Trigonal PdNi6Sn4 from first principles

This crystal was derived from PdNi6Ge4 (P3m1; itself made from Ni7Ge4 by substitution) by replacing Ge by Sn.

Method
We optimised the atoms and lattice with plane-wave r2SCAN in VASP, keeping the symmetry. For comparison we relaxed it with PBEsol (VASP) and the machine-learned potential MACE-MPA-0.

Computing times, on virtual CPUs of a shared Intel Xeon server
Method | k-points | One run
r2SCAN (VASP) | 9×9×3 | not given
r2SCAN (GPAW) | 9×9×3 | 30 min on 8 CPUs
PBEsol (VASP) | 9×9×3 | not given
r2SCAN-L (VASP) | 9×9×3 | not given
MACE-MPA-0 | n/a | under 1 s on 1 CPU
PBEsol+DMFT (w2dynamics) | 10×10×4 | not given
One run is the wall time to compute the 11-atom cell from scratch, at fixed geometry with those k-points, plus any analysis of its bands, orbitals and charges, which differs between methods. DMFT's k-points and times are for primitive cells, which can have fewer atoms, and one run covers its bands and all the iterations of its loop.

A machine-learned potential finds that this structure, once disturbed, distorts and gains at least 10 meV per atom. The properties listed below are for a state with no moment on Ni. The density of states is a broadened average over interpolated bands, and can be 20% or more from the value at the Fermi level itself.

Structure
Trigonal, P3m1 (No. 156), with a = 4.269 Å, c = 10.470 Å
Ni 1a (0, 0, 0.3831), 1a (0, 0, 0.8742), 1a (0, 0, 0.1186), 1a (0, 0, 0.6284), 1c (2/3, 1/3, 0.4859), 1b (1/3, 2/3, 0.7589)
Sn 1c (2/3, 1/3, 0.2249), 1c (2/3, 1/3, 0.7527), 1b (1/3, 2/3, 0.9974), 1b (1/3, 2/3, 0.5152)
Pd 1b (1/3, 2/3, 0.2607)

Properties
Property | Method and value
Formation energy (eV/atom) | r2SCAN gives −0.122, PBEsol gives −0.217, MACE-MPA-0 gives −0.185
Volume per atom (Å³) | r2SCAN gives 15.02, PBEsol gives 14.79, MACE-MPA-0 gives 15.34
Bulk modulus (GPa) | MACE-MPA-0 gives 132
Density of states within 0.4 eV of E_F (states/eV per atom) | r2SCAN gives 0.56, PBEsol gives 0.58

It has no band gap in r2SCAN, and the states at the Fermi level are mainly Ni d. Dynamical mean-field theory (PBEsol+DMFT in w2dynamics; U = 8.5 eV and J = 0.93 eV on Ni d) describes the paramagnet at 600 K. Such results depend on U and J. The paramagnet is a Fermi liquid. It has a mass enhancement of 1.4 and no large unscreened d moment.

Stability
At 0 K, MACE-MPA-0 finds it unstable, with imaginary vibration in a supercell of 44 atoms (down to 40i cm⁻¹).